Relaxed structures: SrSnP

In SrSnP, every Sr atom was replaced by Li, Mg or Cs. Each began in the structure of SrSnP, and the atoms and the lattice relaxed within its symmetry.

SrSnP (P4/nmm), relaxed in RPBE+D3 (VASP):
{"group": "P4/nmm", "origin": 2, "cell": {"a": 4.408, "c": 9.069}, "sites": [["P", "2c", 0.25, 0.25, 0.3248], ["Sn", "2c", 0.25, 0.25, 0.0503], ["Sr", "2c", 0.25, 0.25, 0.6656]]}

LiSnP (P4/nmm), unstable to distortion according to a learned potential, relaxed in PBEsol (our DFT code):
{"group": "P4/nmm", "origin": 2, "cell": {"a": 3.779, "c": 8.994}, "sites": [["Li", "2c", 0.25, 0.25, 0.6291], ["P", "2c", 0.25, 0.25, 0.3408], ["Sn", "2c", 0.25, 0.25, 0.0726]]}

LiSnP (P4/nmm), unstable to distortion according to a learned potential, relaxed in RPBE+D3 (VASP):
{"group": "P4/nmm", "origin": 2, "cell": {"a": 3.819, "c": 9.103}, "sites": [["Li", "2c", 0.25, 0.25, 0.6246], ["P", "2c", 0.25, 0.25, 0.3391], ["Sn", "2c", 0.25, 0.25, 0.0726]]}

MgSnP (P4/nmm), unstable to distortion according to a learned potential, relaxed in PBEsol (our DFT code):
{"group": "P4/nmm", "origin": 2, "cell": {"a": 3.896, "c": 8.803}, "sites": [["Mg", "2c", 0.25, 0.25, 0.6363], ["P", "2c", 0.25, 0.25, 0.3348], ["Sn", "2c", 0.25, 0.25, 0.0521]]}

MgSnP (P4/nmm), unstable to distortion according to a learned potential, relaxed in RPBE+D3 (VASP):
{"group": "P4/nmm", "origin": 2, "cell": {"a": 3.917, "c": 8.816}, "sites": [["Mg", "2c", 0.25, 0.25, 0.6385], ["P", "2c", 0.25, 0.25, 0.336], ["Sn", "2c", 0.25, 0.25, 0.0529]]}

CsSnP (P4/nmm), unstable to distortion according to a learned potential, relaxed in PBEsol (our DFT code):
{"group": "P4/nmm", "origin": 2, "cell": {"a": 4.767, "c": 9.959}, "sites": [["Cs", "2c", 0.25, 0.25, 0.656], ["P", "2c", 0.25, 0.25, 0.2819], ["Sn", "2c", 0.25, 0.25, 0.0473]]}

CsSnP (P4/nmm), unstable to distortion according to a learned potential, relaxed in RPBE+D3 (VASP):
{"group": "P4/nmm", "origin": 2, "cell": {"a": 5.288, "c": 10.507}, "sites": [["Cs", "2c", 0.25, 0.25, 0.6618], ["P", "2c", 0.25, 0.25, 0.2883], ["Sn", "2c", 0.25, 0.25, 0.066]]}
